Relaxed structures: SrRu2O6

In SrRu2O6, every Ru atom was replaced by Fe or Os. Each began in the structure of SrRu2O6, and the atoms and the lattice relaxed within its symmetry.

SrRu2O6 (P63/mcm), relaxed in r2SCAN (VASP):
{"group": "P6_3/mcm", "cell": {"a": 5.247, "c": 10.369}, "sites": [["O", "12k", 0, 0.382, 0.0989], ["Ru", "4d", "1/3", "2/3", 0], ["Sr", "2a", 0, 0, 0.25]]}

SrRu2O6 (P63/mcm), relaxed in LDA (GPAW):
{"group": "P6_3/mcm", "cell": {"a": 5.174, "c": 10.067}, "sites": [["O", "12k", 0, 0.3822, 0.0997], ["Ru", "4d", "1/3", "2/3", 0], ["Sr", "2a", 0, 0, 0.25]]}

SrRu2O6 (P63/mcm), relaxed in N12 (VASP):
{"group": "P6_3/mcm", "cell": {"a": 5.225, "c": 10.314}, "sites": [["O", "12k", 0, 0.381, 0.0984], ["Ru", "4d", "1/3", "2/3", 0], ["Sr", "2a", 0, 0, 0.25]]}

SrRu2O6 (P63/mcm), relaxed in SCAN (VASP):
{"group": "P6_3/mcm", "cell": {"a": 5.244, "c": 10.307}, "sites": [["O", "12k", 0, 0.3824, 0.0992], ["Ru", "4d", "1/3", "2/3", 0], ["Sr", "2a", 0, 0, 0.25]]}

SrRu2O6 (P63/mcm), relaxed in PBEsol+U (SIESTA):
{"group": "P6_3/mcm", "cell": {"a": 5.243, "c": 10.271}, "sites": [["O", "12k", 0, 0.3821, 0.1], ["Ru", "4d", "1/3", "2/3", 0], ["Sr", "2a", 0, 0, 0.25]]}

SrFe2O6 (P63/mcm), spin-polarized, not the ground state, relaxed in PBEsol (VASP):
{"group": "P6_3/mcm", "cell": {"a": 4.859, "c": 10.793}, "sites": [["Fe", "4d", "1/3", "2/3", 0], ["O", "12k", 0, 0.3799, 0.0959], ["Sr", "2a", 0, 0, 0.25]]}

SrFe2O6 (P63/mcm), spin-polarized, not the ground state, relaxed in N12 (VASP):
{"group": "P6_3/mcm", "cell": {"a": 4.856, "c": 10.769}, "sites": [["Fe", "4d", "1/3", "2/3", 0], ["O", "12k", 0, 0.38, 0.0953], ["Sr", "2a", 0, 0, 0.25]]}

SrFe2O6 (P63/mcm), spin-polarized, not the ground state, relaxed in PBEsol+U (SIESTA):
{"group": "P6_3/mcm", "cell": {"a": 4.888, "c": 10.742}, "sites": [["Fe", "4d", "1/3", "2/3", 0], ["O", "12k", 0, 0.383, 0.0974], ["Sr", "2a", 0, 0, 0.25]]}

SrOs2O6 (P63/mcm), relaxed in PBEsol (VASP) (doubtful: two programs disagree under PBEsol):
{"group": "P6_3/mcm", "cell": {"a": 5.298, "c": 10.339}, "sites": [["O", "12k", 0, 0.3782, 0.0994], ["Os", "4d", "1/3", "2/3", 0], ["Sr", "2a", 0, 0, 0.25]]}

SrOs2O6 (P63/mcm), relaxed in LDA (GPAW):
{"group": "P6_3/mcm", "cell": {"a": 5.223, "c": 10.103}, "sites": [["O", "12k", 0, 0.3796, 0.0991], ["Os", "4d", "1/3", "2/3", 0], ["Sr", "2a", 0, 0, 0.25]]}

SrOs2O6 (P63/mcm), relaxed in N12 (VASP):
{"group": "P6_3/mcm", "cell": {"a": 5.279, "c": 10.335}, "sites": [["O", "12k", 0, 0.3785, 0.0981], ["Os", "4d", "1/3", "2/3", 0], ["Sr", "2a", 0, 0, 0.25]]}

SrOs2O6 (P63/mcm), relaxed in SCAN (VASP):
{"group": "P6_3/mcm", "cell": {"a": 5.303, "c": 10.356}, "sites": [["O", "12k", 0, 0.3794, 0.099], ["Os", "4d", "1/3", "2/3", 0], ["Sr", "2a", 0, 0, 0.25]]}

SrOs2O6 (P63/mcm), relaxed in PBEsol+U (SIESTA):
{"group": "P6_3/mcm", "cell": {"a": 5.29, "c": 10.295}, "sites": [["O", "12k", 0, 0.3793, 0.0994], ["Os", "4d", "1/3", "2/3", 0], ["Sr", "2a", 0, 0, 0.25]]}

SrFe2O6 (P63/mcm), held on the lattice of SrRu2O6, spin-polarized, relaxed in r2SCAN (VASP):
{"group": "P6_3/mcm", "cell": {"a": 5.247, "c": 10.369}, "sites": [["Fe", "4d", "1/3", "2/3", 0], ["O", "12k", 0, 0.3937, 0.0968], ["Sr", "2a", 0, 0, 0.25]]}

SrFe2O6 (P63/mcm), held on the lattice of SrRu2O6, spin-polarized, relaxed in PBEsol (VASP):
{"group": "P6_3/mcm", "cell": {"a": 5.229, "c": 10.295}, "sites": [["Fe", "4d", "1/3", "2/3", 0], ["O", "12k", 0, 0.391, 0.0965], ["Sr", "2a", 0, 0, 0.25]]}

SrFe2O6 (P63/mcm), held on the lattice of SrRu2O6, spin-polarized, relaxed in N12 (VASP):
{"group": "P6_3/mcm", "cell": {"a": 5.225, "c": 10.314}, "sites": [["Fe", "4d", "1/3", "2/3", 0], ["O", "12k", 0, 0.3892, 0.095], ["Sr", "2a", 0, 0, 0.25]]}

SrFe2O6 (P63/mcm), held on the lattice of SrRu2O6, spin-polarized, relaxed in PBEsol+U (SIESTA):
{"group": "P6_3/mcm", "cell": {"a": 5.242, "c": 10.271}, "sites": [["Fe", "4d", "1/3", "2/3", 0], ["O", "12k", 0, 0.3948, 0.0991], ["Sr", "2a", 0, 0, 0.25]]}
